BaRuIrGe2 (I-4m2)

The starting structure is a calculated one from the Alexandria database (agm005015867).

How was it computed?
Structure relaxed by r2SCAN in our DFT code. Also run on that structure: the hybrid HSE06 (our DFT code). Relaxed separately: PBEsol (our DFT code) and the machine-learned potential PET-OMat-S.

Computing times, on virtual CPUs of a shared AMD EPYC server
Method | k-points | One run
r2SCAN (our DFT code) | 9×9×9 | 81 s on 1 CPU
r2SCAN (VASP) | 9×9×9 | not given
PBEsol (our DFT code) | 9×9×9 | 47 s on 1 CPU
TASK (VASP) | 9×9×9 | not given
r2SCAN+SOC (our DFT code) | 9×9×9 | 1.7 min on 2 CPUs
HISS (our DFT code) | 9×9×9 | 61 s on 8 CPUs
HSE06 (our DFT code) | 9×9×9 | 58 s on 8 CPUs
PET-OMat-S | n/a | under 1 s on 1 CPU
PBEsol+DMFT (w2dynamics) | 8×8×8 | not given
One run is the wall time to compute the 5-atom cell from scratch, at fixed geometry with those k-points, plus any analysis of its bands, orbitals and charges, which differs between methods. DMFT's k-points and times are for primitive cells, which can have fewer atoms, and one run covers its bands and all the iterations of its loop.

HSE06 tends to make a metal's bands too wide and its moments too large, so a GGA is often nearer to measurement. The density of states is a broadened average over interpolated bands, and can be 20% or more from the value at the Fermi level itself.

Where are the atoms?
The crystal is tetragonal (I-4m2). Its primitive cell in POSCAR format:
BaRuIrGe2
1.0
4.2947 0 0
0 -4.2947 0
2.1473 2.1473 -5.7031
Ge Ru Ba Ir
2 1 1 1
Direct
0.351 0.649 0.2979
0.649 0.351 0.7021
0.75 0.75 0.5
0 0 0
0.25 0.25 0.5

What does the calculation predict?
Property | r2SCAN | HSE06 | PBEsol | PET-OMat-S
Formation energy (eV/atom) | −0.626 | n/a | −0.561 | −0.524
Volume per atom (Å³) | 21.04 | n/a | 20.14 | 21.67
Bulk modulus (GPa) | n/a | n/a | 81 | 60
Density of states at E_F (states/eV per atom) | 0.39 | 0.31 | 0.38 | n/a
Shear modulus (GPa) | n/a | n/a | 56 | 47
Debye temperature from elasticity (K) | n/a | n/a | 295 | 273
Highest phonon at Γ (cm⁻¹) | n/a | n/a | 272 | 257

It has no band gap in r2SCAN. It has none in HISS or HSE06 either. Dynamical mean-field theory (PBEsol+DMFT in w2dynamics; U = 4.7 eV and J = 0.62 eV on Ru d) describes the paramagnet at 600 K. Such results depend on U and J. The paramagnet is a Fermi liquid. It has a mass enhancement of 1.1 and no large unscreened d moment.

What is known of its stability?
At 0 K, PBEsol finds no imaginary vibration at the zone centre.